Relaxed structures: TaPtSe4

In TaPtSe4, every Ta atom was replaced by Nb or W. Each began in the structure of TaPtSe4, and the atoms and the lattice relaxed within its symmetry.

TaPtSe4 (P2/m), unstable to distortion according to a learned potential, relaxed in r2SCAN+rVV10:
{"group": "P2/m", "cell": {"a": 5.986, "b": 3.642, "c": 6.274, "beta": 90.23}, "sites": [["Pt", "1f", 0, 0.5, 0.5], ["Se", "2m", 0.2411, 0, 0.6638], ["Se", "2n", 0.253, 0.5, 0.1735], ["Ta", "1a", 0, 0, 0]]}

NbPtSe4 (P2/m), unstable to distortion according to a learned potential, relaxed in r2SCAN+rVV10:
{"group": "P2/m", "cell": {"a": 5.941, "b": 3.643, "c": 6.271, "beta": 90.53}, "sites": [["Nb", "1a", 0, 0, 0], ["Pt", "1f", 0, 0.5, 0.5], ["Se", "2m", 0.2433, 0, 0.662], ["Se", "2n", 0.2572, 0.5, 0.1763]]}

NbPtSe4 (P2/m), unstable to distortion according to a learned potential, relaxed in rVV10:
{"group": "P2/m", "cell": {"a": 5.876, "b": 3.709, "c": 6.409, "beta": 90.46}, "sites": [["Nb", "1a", 0, 0, 0], ["Pt", "1f", 0, 0.5, 0.5], ["Se", "2m", 0.2499, 0, 0.6644], ["Se", "2n", 0.2639, 0.5, 0.1736]]}

WPtSe4 (P2/m), unstable to distortion according to a learned potential, relaxed in r2SCAN+rVV10:
{"group": "P2/m", "cell": {"a": 5.688, "b": 3.545, "c": 6.491, "beta": 91.6}, "sites": [["Pt", "1f", 0, 0.5, 0.5], ["Se", "2m", 0.2426, 0, 0.3299], ["Se", "2n", 0.253, 0.5, 0.8312], ["W", "1a", 0, 0, 0]]}
